Relaxed structures: Li2CdMn3O8

Biaxial strain was applied to Li2CdMn3O8 in the (11-20) plane. Positive strain is tensile. Indices refer to the conventional cell of the ordered crystal (R-3m). The atoms and the rest of the lattice relaxed, so that the only stress is the imposed one.

Li2CdMn3O8 (R-3m), -3% biaxial strain in the (11-20) plane, spin-polarized, relaxed in PBE:
{"group": "C2/m", "cell": {"a": 9.736, "b": 5.88, "c": 6.263, "beta": 121.21}, "sites": [["Cd", "2d", 0, 0.5, 0.5], ["Li", "4i", 0.0938, 0, 0.2939], ["Mn", "2b", 0, 0.5, 0], ["Mn", "4e", 0.25, 0.25, 0], ["O", "4i", 0.2319, 0.5, 0.191], ["O", "4i", 0.2378, 0, 0.185], ["O", "8j", 0.0237, 0.2705, 0.8078]]}

Li2CdMn3O8 (R-3m), -1.5% biaxial strain in the (11-20) plane, spin-polarized, relaxed in PBE:
{"group": "C2/m", "cell": {"a": 9.886, "b": 5.837, "c": 6.36, "beta": 121.21}, "sites": [["Cd", "2d", 0, 0.5, 0.5], ["Li", "4i", 0.0918, 0, 0.2818], ["Mn", "2b", 0, 0.5, 0], ["Mn", "4e", 0.25, 0.25, 0], ["O", "4i", 0.2295, 0.5, 0.1863], ["O", "4i", 0.2401, 0, 0.1859], ["O", "8j", 0.0258, 0.2703, 0.8105]]}

Li2CdMn3O8 (R-3m), +1.5% biaxial strain in the (11-20) plane, spin-polarized, relaxed in PBE:
{"group": "C2/m", "cell": {"a": 10.188, "b": 5.756, "c": 6.553, "beta": 121.21}, "sites": [["Cd", "2d", 0, 0.5, 0.5], ["Li", "4i", 0.0892, 0, 0.2613], ["Mn", "2b", 0, 0.5, 0], ["Mn", "4e", 0.25, 0.25, 0], ["O", "4i", 0.2254, 0.5, 0.1779], ["O", "4i", 0.2443, 0, 0.1874], ["O", "8j", 0.0295, 0.2694, 0.816]]}

Li2CdMn3O8 (R-3m), +3% biaxial strain in the (11-20) plane, spin-polarized, relaxed in PBE:
{"group": "C2/m", "cell": {"a": 10.338, "b": 5.719, "c": 6.65, "beta": 121.21}, "sites": [["Cd", "2d", 0, 0.5, 0.5], ["Li", "4i", 0.0883, 0, 0.2524], ["Mn", "2b", 0, 0.5, 0], ["Mn", "4e", 0.25, 0.25, 0], ["O", "4i", 0.2236, 0.5, 0.1741], ["O", "4i", 0.2462, 0, 0.1878], ["O", "8j", 0.0312, 0.2688, 0.8189]]}

Li2CdMn3O8 (R-3m), +3% biaxial strain in the (11-20) plane, other dimensions held, spin-polarized, relaxed in PBE:
{"group": "C2/m", "cell": {"a": 10.338, "b": 5.795, "c": 6.65, "beta": 121.21}, "sites": [["Cd", "2d", 0, 0.5, 0.5], ["Li", "4i", 0.0861, 0, 0.2496], ["Mn", "2b", 0, 0.5, 0], ["Mn", "4e", 0.25, 0.25, 0], ["O", "4i", 0.2237, 0.5, 0.1731], ["O", "4i", 0.2452, 0, 0.1858], ["O", "8j", 0.031, 0.2703, 0.8189]]}
